Relaxed structures: Hf2ZrCN2

One point defect at a time was put into Hf2ZrCN2: C vacancy; Zr vacancy; Hf vacancy (site 1 of 2). The perfect cell has 30 atoms. Its lattice was held, and the atoms relaxed.

Hf2ZrCN2 (Imm2), relaxed in r2SCAN (VASP):
{"group": "Imm2", "cell": {"a": 3.238, "b": 4.575, "c": 9.734}, "sites": [["C", "2b", 0, 0.5, 0.663], ["Hf", "2a", 0, 0, 0.0029], ["Hf", "2a", 0, 0, 0.6665], ["N", "2b", 0, 0.5, 0.0052], ["N", "2b", 0, 0.5, 0.332], ["Zr", "2a", 0, 0, 0.3304]]}

A neutral C vacancy in Hf2ZrCN2 (Imm2), 30-atom cell, relaxed in r2SCAN (VASP):
29
Lattice="4.8563 2.2873 -4.8668 4.8563 2.2873 4.8668 6.4751 -4.5746 0" pbc="T T T"
N 8.094 -0.014 -4.81
Hf 4.845 2.273 -4.843
C 9.697 -2.285 -3.286
Hf 9.722 0.008 -3.252
C 6.48 2.281 -3.279
Hf 6.488 0.061 -3.244
Zr 8.142 -2.299 -1.59
Zr 11.308 -2.297 -1.642
N 4.869 0.002 -1.642
N 8.097 -0.011 -1.632
N 11.331 0 -1.619
Zr 8.094 2.287 -1.618
N 6.475 -2.287 0.042
Hf 3.238 0 -0.005
Hf 6.487 0.014 0.024
Hf 9.653 0.012 -0.044
Hf 13.01 -0.012 -0.044
N 9.713 -2.273 0.057
N 6.461 2.291 0.057
N 9.727 2.283 0.057
Hf 8.084 -2.295 1.615
C 4.851 0.007 1.588
C 8.109 -0.002 1.581
Hf 4.844 2.226 1.623
Hf 8.094 2.287 1.621
N 9.71 -2.276 3.235
Zr 6.499 0.01 3.224
N 6.463 2.285 3.225
Zr 9.665 0.012 3.277

A neutral C vacancy in Hf2ZrCN2 (Imm2), 30-atom cell, relaxed in PBEsol (Quantum ESPRESSO):
29
Lattice="4.8335 2.2755 -4.8363 4.8335 2.2755 4.8363 6.4447 -4.5511 0" pbc="T T T"
N 8.056 -0.015 -4.792
C 9.65 -2.274 -3.254
C 6.449 2.268 -3.25
Hf 9.676 0.008 -3.228
Hf 6.458 0.063 -3.224
Zr 8.109 -2.287 -1.569
N 4.847 -0.001 -1.633
N 8.058 -0.013 -1.622
N 11.278 0 -1.606
Zr 4.817 2.266 -1.623
Zr 8.056 2.276 -1.601
Hf 9.609 0.011 -0.051
Hf 12.947 -0.011 -0.051
N 6.445 -2.276 0.026
N 9.667 -2.261 0.045
Hf 3.222 0 -0.012
Hf 6.454 0.011 0.013
Hf 9.658 4.54 0.013
N 6.43 2.281 0.05
N 9.682 2.27 0.05
Hf 8.046 -2.283 1.608
C 4.829 0.008 1.586
C 8.073 -0.002 1.582
Hf 4.82 2.213 1.612
Hf 8.056 2.276 1.611
N 9.665 -2.262 3.215
Zr 6.462 0.009 3.213
N 6.431 2.277 3.203
Zr 9.614 0.011 3.267

A neutral Zr vacancy in Hf2ZrCN2 (Imm2), 30-atom cell, relaxed in r2SCAN (VASP):
29
Lattice="4.8563 2.2873 -4.8668 4.8563 2.2873 4.8668 6.4751 -4.5746 0" pbc="T T T"
N 8.024 0.006 -4.751
C 9.709 -2.275 -3.284
Hf 9.713 0 -3.312
C 6.475 2.287 -3.273
Hf 6.41 -0.056 -3.207
Zr 8.051 -2.28 -1.658
Zr 11.341 -2.239 -1.642
N 8.071 -0.019 -1.639
N 11.355 0.019 -1.639
N 4.831 0.116 -1.63
Zr 8.085 2.239 -1.642
Hf 6.473 -4.52 0.002
Hf 3.24 -0.055 0.002
Hf 6.414 -0.076 -0.026
Hf 13.011 0.076 -0.026
N 6.475 2.287 0.041
N 6.545 -2.293 0.116
N 9.717 -2.276 0.063
Hf 9.713 0 0.08
N 9.709 2.276 0.063
C 8.035 0.005 1.535
C 11.39 -0.005 1.535
Hf 11.324 -2.251 1.642
C 4.86 -0.012 1.583
Hf 8.102 2.251 1.642
Hf 8.159 -2.231 1.66
N 9.738 -2.404 3.237
Zr 6.518 -0.007 3.209
N 6.475 2.287 3.226

A neutral Zr vacancy in Hf2ZrCN2 (Imm2), 30-atom cell, relaxed in PBEsol (Quantum ESPRESSO):
29
Lattice="4.8335 2.2755 -4.8363 4.8335 2.2755 4.8363 6.4447 -4.5511 0" pbc="T T T"
N 7.992 0.006 -4.733
C 9.665 -2.266 -3.254
Hf 9.667 0 -3.289
Hf 6.38 -0.049 -3.187
C 6.445 2.276 -3.244
Zr 8.014 -2.268 -1.637
Zr 11.284 -2.227 -1.623
N 8.037 -0.019 -1.63
N 11.297 0.019 -1.63
N 4.81 0.108 -1.616
Zr 8.05 2.227 -1.623
Hf 6.44 -4.501 -0.007
N 9.671 -2.269 0.05
Hf 6.39 -0.068 -0.03
Hf 3.227 -0.05 -0.007
Hf 12.944 0.068 -0.03
N 6.445 2.276 0.03
N 9.664 2.269 0.05
N 6.509 -2.282 0.103
Hf 9.667 0 0.064
C 8.002 0.005 1.538
C 11.332 -0.005 1.538
Hf 8.12 -2.227 1.65
Hf 11.271 -2.243 1.633
C 4.835 -0.009 1.582
Hf 8.063 2.243 1.633
N 9.691 -2.384 3.22
Zr 6.487 -0.007 3.199
N 6.445 2.276 3.209

A neutral Hf vacancy (site 1 of 2) in Hf2ZrCN2 (Imm2), 30-atom cell, relaxed in r2SCAN (VASP):
29
Lattice="4.8563 2.2873 -4.8668 4.8563 2.2873 4.8668 6.4751 -4.5746 0" pbc="T T T"
N 8.094 0 -4.812
Hf 6.465 0.03 -3.276
Hf 9.723 -0.03 -3.276
C 9.648 -2.28 -3.203
C 6.54 2.28 -3.203
N 4.865 0.008 -1.654
N 11.323 -0.008 -1.654
Zr 4.856 2.287 -1.707
Zr 8.027 -2.354 -1.597
N 8.094 0 -1.627
Zr 8.161 2.354 -1.597
N 9.695 -2.308 0.045
N 6.45 -2.131 0.044
Hf 9.71 -0.051 0.025
Hf 3.191 0.011 0.032
Hf 12.996 -0.011 0.032
Hf 6.478 0.051 0.025
N 9.738 2.131 0.044
N 6.493 2.308 0.045
Hf 8.029 -2.339 1.583
C 4.849 0.016 1.601
C 8.094 0 1.589
C 11.338 -0.016 1.601
Hf 8.159 2.339 1.583
Hf 4.856 2.287 1.687
N 9.619 -2.283 3.144
N 6.568 2.283 3.144
Zr 6.481 0.05 3.248
Zr 9.707 -0.05 3.248

A neutral Hf vacancy (site 1 of 2) in Hf2ZrCN2 (Imm2), 30-atom cell, relaxed in PBEsol (Quantum ESPRESSO):
29
Lattice="4.8335 2.2755 -4.8363 4.8335 2.2755 4.8363 6.4447 -4.5511 0" pbc="T T T"
N 8.056 0 -4.793
Hf 6.436 0.028 -3.252
Hf 9.676 -0.028 -3.252
C 9.61 -2.269 -3.184
C 6.502 2.269 -3.184
Zr 4.834 2.276 -1.679
Zr 7.997 -2.338 -1.584
N 4.841 0.006 -1.638
N 8.056 0 -1.617
N 11.271 -0.006 -1.638
Zr 8.115 2.338 -1.584
N 9.652 -2.296 0.04
N 6.421 -2.136 0.031
Hf 9.666 -0.051 0.014
Hf 3.179 0.009 0.02
Hf 12.933 -0.009 0.02
Hf 6.446 0.051 0.014
N 9.691 2.136 0.031
N 6.46 2.296 0.04
Hf 7.991 -2.322 1.573
C 4.829 0.013 1.598
C 8.056 0 1.587
C 11.283 -0.013 1.598
Hf 8.121 2.322 1.573
Hf 4.834 2.276 1.676
N 9.584 -2.271 3.133
N 6.527 2.271 3.133
Zr 6.446 0.047 3.234
Zr 9.665 -0.047 3.234
